Trigonal ZrNb3N4 from first principles

ZrNb3N4 was built from TiNb3N4 (R-3m; itself made from NbN by substitution) by replacing Ti by Zr.

PBEsol: plane-wave DFT (Quantum ESPRESSO), gave the structure
PET-OMat-S: machine-learned potential, relaxed for itself

Computing times, on virtual CPUs of a shared server
Method | k-points | One run
PBEsol (Quantum ESPRESSO) | 14×14×14 | 2.9 min on 8 CPUs
rSCAN (VASP) | 14×14×14 | not given
PET-OMat-S | n/a | under 1 s on 1 CPU
One run is the wall time to compute the 8-atom cell from scratch, at fixed geometry with those k-points, plus any analysis of its bands, orbitals and charges, which differs between methods.

A machine-learned potential finds that this structure, once disturbed, distorts and gains at least 42 meV per atom. The density of states is a broadened average over interpolated bands, and can be 20% or more from the value at the Fermi level itself.

Property | Method and value
Formation energy (eV/atom) | PBEsol gives −1.397, PET-OMat-S gives −1.140
Volume per atom (Å³) | PBEsol gives 10.79, PET-OMat-S gives 11.30
Bulk modulus (GPa) | PET-OMat-S gives 265
Density of states at E_F (states/eV per atom) | PBEsol gives 0.44

It has no band gap in PBEsol, and the states at the Fermi level are mainly Nb d.

At 0 K, PET-OMat-S finds a vibration that is very soft or unstable.

data_ZrNb3N4
_symmetry_space_group_name_H-M 'R-3m'
_symmetry_Int_Tables_number 166
_cell_length_a 3.131
_cell_length_b 3.131
_cell_length_c 30.501
_cell_angle_alpha 90
_cell_angle_beta 90
_cell_angle_gamma 120
loop_
_atom_site_label
_atom_site_fract_x
_atom_site_fract_y
_atom_site_fract_z
N1 0 0 0.3772
N2 0 0 0.1264
Zr1 0 0 0
Nb1 0 0 0.2485
Nb2 0 0 0.5